Crystal record: Nb3ZnMgIn (I4/mmm)

This crystal was built from Zr3ZnIn2 (P4/mmm) by replacing Zr by Nb, then replacing 50% of the In by Mg in an ordered pattern.

The geometry is from r2SCAN (VASP, 450 eV cutoff) under symmetry constraints. Values from PBEsol (VASP) and the machine-learned potential PET-OMat-S follow a separate relaxation.

Computing times, on virtual CPUs of a shared Intel Xeon server
Method | k-points | One run
r2SCAN (VASP) | 7×7×7 | 2.7 min on 12 CPUs
PBEsol (VASP) | 7×7×7 | 4.6 min on 2 CPUs
MGGAC (VASP) | 7×7×7 | 4.6 min on 8 CPUs
PET-OMat-S | n/a | under 1 s on 1 CPU
One run is the wall time to compute the 12-atom cell from scratch, at fixed geometry with those k-points, plus any analysis of its bands, orbitals and charges, which differs between methods.

The density of states is a broadened average over interpolated bands, and can be 20% or more from the value at the Fermi level itself.

Method | Formation energy (eV/atom) | Volume per atom (Å³) | Bulk modulus (GPa) | Density of states within 0.4 eV of E_F (states/eV per atom)
r2SCAN | −0.048 | 17.88 | n/a | 0.45
PBEsol | 0.000 | 17.45 | n/a | 0.51
PET-OMat-S | 0.009 | 18.22 | 123 | n/a

It has no band gap in r2SCAN, and the states at the Fermi level are mainly Nb d.

At 0 K, PET-OMat-S finds no imaginary vibration in a supercell of 48 atoms. Its r2SCAN energy of mixing from Nb3ZnIn2 and Nb3ZnMg2 in the P4/mmm structure is −80 meV/atom.

The crystal is tetragonal, I4/mmm (No. 139), with a = 4.047 Å, c = 26.209 Å. Its sites are Zn 2b (0, 0, 1/2), 2a (0, 0, 0); Nb 4d (0, 1/2, 1/4), 8g (0, 1/2, 0.0738); Mg 4e (0, 0, 0.3378); In 4e (0, 0, 0.1623).